Relaxed structures: LiCuIn2Se4

One point defect at a time was put into LiCuIn2Se4: Se vacancy; In vacancy (site 2 of 2); Cu-on-In antisite (site 2 of 2). The perfect cell has 32 atoms. Its lattice was held, and the atoms relaxed.

A neutral Se vacancy in LiCuIn2Se4 (I-4), 32-atom cell, relaxed in PBE:
31
Lattice="5.9286 -5.9286 0 -5.9286 -5.9286 0 0 5.9286 -11.8984" pbc="T T T"
In -2.965 -2.943 -11.877
In -2.982 2.523 -11.558
Se -1.364 -1.447 -10.418
Se 1.339 1.561 -10.367
Se 4.526 -1.567 -10.35
In -2.974 0.465 -9.314
In 2.92 -0.013 -8.957
Cu 0.088 3.085 -8.873
Cu -0.447 -2.578 -8.57
Se -4.35 -1.304 -7.714
Se -1.381 1.699 -7.491
Se -1.509 -4.359 -7.44
Se 1.423 -1.626 -7.443
Li -3.034 -2.852 -6.053
In 0.082 -5.923 -5.992
In -0.047 0.026 -5.954
Li 2.994 -3.004 -5.887
Se -4.293 -4.493 -4.469
Se -1.504 -7.377 -4.44
Se -1.6 -1.471 -4.412
Se 1.647 -4.575 -4.337
Cu -2.897 -5.919 -3.034
In -0.004 -3.019 -2.961
In 0.077 -8.911 -2.949
Cu 2.956 -6.079 -2.857
Se 1.561 -1.359 -1.576
Se -1.466 -4.662 -1.508
Se 4.373 -4.543 -1.54
Se 1.676 -7.566 -1.346
Li -0.275 -0.29 -0.252
Li 0.142 -6.009 -0.067

A neutral Cu-on-In antisite (site 2 of 2) in LiCuIn2Se4 (I-4), 32-atom cell, spin-polarized, relaxed in PBE:
{"group": "I-4", "cell": {"a": 8.384, "c": 23.797}, "sites": [["Cu", "2d", 0, 0.5, 0.75], ["Cu", "4e", 0, 0, 0.2461], ["Cu", "4f", 0, 0.5, 0.001], ["In", "2a", 0, 0, 0], ["In", "2b", 0, 0, 0.5], ["In", "2c", 0, 0.5, 0.25], ["In", "8g", 0.2407, 0.2507, 0.8724], ["Li", "8g", 0.245, 0.749, 0.8728], ["Se", "8g", 0.0039, 0.7655, 0.3102], ["Se", "8g", 0.0053, 0.2633, 0.062], ["Se", "8g", 0.0053, 0.2656, 0.5609], ["Se", "8g", 0.0067, 0.749, 0.8052]]}
